Crystal record: VCr2S6 (P-31m)

This crystal was built from VS2 (P-3m1) by replacing 66.7% of the V by Cr in an ordered pattern.

Method
Structure relaxed by r2SCAN+rVV10 in our DFT code. Also run on that structure: the hybrid HSE06 (our DFT code). Relaxed separately: rVV10 (our DFT code).

Computing times, on virtual CPUs of a shared AMD EPYC server
Method | k-points | One run
r2SCAN+rVV10 (our DFT code) | 7×7×6 | 2 min on 1 CPU
rVV10 (our DFT code) | 7×7×6 | 73 s on 1 CPU
r2SCAN+SOC (VASP) | 7×7×6 | not given
HSE06 (our DFT code) | 7×7×6 | 86 s on 12 CPUs
PBEsol+DMFT (w2dynamics) | 6×8×8 | not given
One run is the wall time to compute the 9-atom cell from scratch, at fixed geometry with those k-points, plus any analysis of its bands, orbitals and charges, which differs between methods. DMFT's k-points and times are for primitive cells, which can have fewer atoms, and one run covers its bands and all the iterations of its loop.

A machine-learned potential finds that this structure, once disturbed, distorts and gains at least 8 meV per atom. r2SCAN+rVV10 tends to overstate a metal's moments. The formation energy's elemental references include the S8 molecule. HSE06 tends to make a metal's bands too wide and its moments too large, so a GGA is often nearer to measurement. The density of states is a broadened average over interpolated bands, and can be 20% or more from the value at the Fermi level itself. Bulk VCr2S6 was computed with parallel spins. At its relaxed geometry under rVV10, the lower of two antiparallel starts ends within 15 meV per magnetic atom, so the true order is left open.

Structure
The crystal is trigonal (P-31m). Its primitive cell in fractional coordinates:
a, b, c = 5.756, 5.756, 5.486 Å; α, β, γ = 90°, 90°, 120°
S 0.6648 0.6667 0.7513
S 0.0019 0.3352 0.7513
S 0.3333 0.9981 0.7513
S 0.0019 0.6667 0.2487
S 0.3333 0.3352 0.2487
S 0.6648 0.9981 0.2487
Cr 0 0 0
Cr 0.6667 0.3333 0
V 0.3333 0.6667 0

Properties
Property | Method and value
Formation energy (eV/atom) | r2SCAN+rVV10 gives −0.933, rVV10 gives −0.783
Spin moment per atom (μB) | r2SCAN+rVV10 gives 0.58, HSE06 gives 0.58, rVV10 gives 0.57
Volume per atom (Å³) | r2SCAN+rVV10 gives 17.49, rVV10 gives 17.88
Density of states within 0.4 eV of E_F (states/eV per atom) | r2SCAN+rVV10 gives 0.48, HSE06 gives 0.27, rVV10 gives 0.66

It has no band gap in r2SCAN+rVV10, and the states at the Fermi level are mainly S p and Cr d. It has none in HSE06 either. Dynamical mean-field theory (PBEsol+DMFT in w2dynamics; U = 4.5 eV and J = 0.7 eV on Cr d; U = 4.9 eV and J = 0.64 eV on V d; a static U of 3 eV on S p) describes the paramagnet at 600 K. Such results depend on U and J, and some true Mott insulators stay metals. The paramagnet is a bad metal, in which d electrons of Cr scatter too strongly to form quasiparticles, so it has no mass enhancement. It has unscreened d moments of up to 2.6 μB.

Stability
At 0 K, r2SCAN+rVV10 finds it unstable, with imaginary vibration at the zone centre (down to 103i cm⁻¹).